Relaxed structures: Pu5Os3

In Pu5Os3, one Pu atom in 20 (6-fold site) was replaced by Ti, La or Hf. All runs used one cell of 32 atoms, in which the atoms and the lattice relaxed.

Pu5Os3 (C2/c), spin-polarized, relaxed in PBEsol:
{"group": "C2/c", "cell": {"a": 12.058, "b": 10.626, "c": 5.678, "beta": 118.09}, "sites": [["Os", "4e", 0, 0, 0.75], ["Os", "8f", 0.1609, 0.3393, 0.1616], ["Pu", "4e", 0, 0.4996, 0.75], ["Pu", "8f", 0.0846, 0.2198, 0.5846], ["Pu", "8f", 0.2199, 0.0847, 0.2196]]}

Ti substituting for Pu (6-fold site) in Pu5Os3 (C2/c), 1 in 20, spin-polarized, relaxed in PBEsol:
32
Lattice="-5.2925 5.2628 2.8398 5.2925 5.2628 2.8398 0 0.0268 -11.408" pbc="T T T"
Pu 0.917 2.333 -8.56
Os -1.539 3.77 -8.586
Pu 2.931 4.316 -8.539
Os -0.001 0.062 -7.13
Ti 0.011 5.286 -7.142
Os 5.205 5.286 -7.142
Pu -0.867 2.393 -5.741
Os 1.514 3.786 -5.711
Pu -2.945 4.431 -5.733
Pu 2.931 6.256 -5.746
Os -1.539 6.802 -5.699
Pu 0.917 8.239 -5.725
Pu 0.013 5.342 -4.127
Pu 0.886 2.325 -2.855
Os -1.734 3.514 -2.915
Pu 2.981 4.447 -2.857
Pu -2.96 6.225 -2.847
Os 1.764 7.051 -2.833
Pu -0.939 8.281 -2.838
Os -5.216 5.273 -1.438
Pu -0.044 5.273 -1.438
Pu -0.939 2.265 -0.039
Os 1.764 3.494 -0.043
Pu -2.96 4.321 -0.029
Pu 2.981 6.099 -0.02
Os -1.734 7.032 0.038
Pu 0.886 8.221 -0.022
Pu 0.013 5.204 1.251
Os 1.514 6.759 2.834
Pu -2.945 6.115 2.856
Pu -0.867 8.153 2.865
Os -0.001 10.483 4.254

La substituting for Pu (6-fold site) in Pu5Os3 (C2/c), 1 in 20, spin-polarized, relaxed in PBEsol:
32
Lattice="-5.2439 5.3787 2.8779 5.2439 5.3787 2.8779 0 0.0318 -11.5694" pbc="T T T"
Pu 3.029 4.523 -8.858
Os -1.666 3.652 -8.694
Pu 0.938 2.395 -8.558
Os 0.035 0.081 -7.224
Os -5.203 5.407 -7.245
La 0.332 5.407 -7.245
Pu -2.918 4.503 -5.911
Pu 0.938 8.418 -5.932
Os -1.666 7.161 -5.797
Pu -0.908 2.404 -5.627
Pu 3.029 6.29 -5.632
Os 1.655 3.52 -5.202
Pu -0.183 5.325 -4.315
Os 1.638 7.122 -3.069
Pu -0.905 8.465 -3.074
Pu -2.97 6.25 -2.906
Pu 2.937 4.541 -2.848
Pu 0.85 2.325 -2.664
Os -1.729 3.562 -2.535
Pu 0.055 5.391 -1.461
Os 5.209 5.391 -1.461
Os -1.729 7.219 -0.386
Pu 0.85 8.456 -0.257
Pu 2.937 6.24 -0.073
Pu -2.97 4.532 -0.015
Os 1.638 3.659 0.148
Pu -0.905 2.316 0.153
Pu -0.183 5.456 1.394
Os 1.655 7.261 2.281
Pu -0.908 8.378 2.706
Pu -2.918 6.278 2.99
Os 0.035 10.7 4.303

Hf substituting for Pu (6-fold site) in Pu5Os3 (C2/c), 1 in 20, spin-polarized, relaxed in PBEsol:
32
Lattice="-5.2934 5.2722 2.8686 5.2934 5.2722 2.8686 0 0.0152 -11.5021" pbc="T T T"
Os -1.581 3.725 -8.718
Pu 0.916 2.322 -8.633
Pu 2.95 4.33 -8.624
Os -0.001 0.061 -7.185
Hf 0.019 5.285 -7.196
Os 5.223 5.285 -7.196
Pu -0.865 2.375 -5.756
Pu -2.959 4.427 -5.764
Pu 2.95 6.241 -5.768
Pu 0.916 8.249 -5.759
Os -1.581 6.846 -5.673
Os 1.561 3.734 -5.644
Pu 0.003 5.34 -4.136
Os -1.734 3.518 -2.908
Pu 2.98 4.441 -2.856
Pu -2.967 6.22 -2.856
Os 1.764 7.044 -2.876
Pu -0.933 8.289 -2.856
Pu 0.881 2.317 -2.843
Os -5.232 5.278 -1.445
Pu -0.039 5.278 -1.445
Pu -0.933 2.267 -0.034
Os 1.764 3.512 -0.013
Pu -2.967 4.336 -0.033
Pu 2.98 6.115 -0.033
Os -1.734 7.038 0.019
Pu 0.881 8.239 -0.046
Pu 0.003 5.216 1.247
Os 1.561 6.822 2.755
Pu -2.959 6.128 2.874
Pu -0.865 8.181 2.867
Os -0.001 10.494 4.296
